Relaxed structures: CSi2

In CSi2, every Si atom was replaced by Sn or Pb. Each began in the structure of CSi2, and the atoms and the lattice relaxed within its symmetry.

CSn2 (Imma), unstable to distortion according to a learned potential, relaxed in PBEsol (VASP):
{"group": "Imma", "cell": {"a": 2.806, "b": 13.787, "c": 6.309}, "sites": [["C", "4e", 0, 0.25, 0.6956], ["Sn", "8h", 0, 0.1119, 0.4821]]}
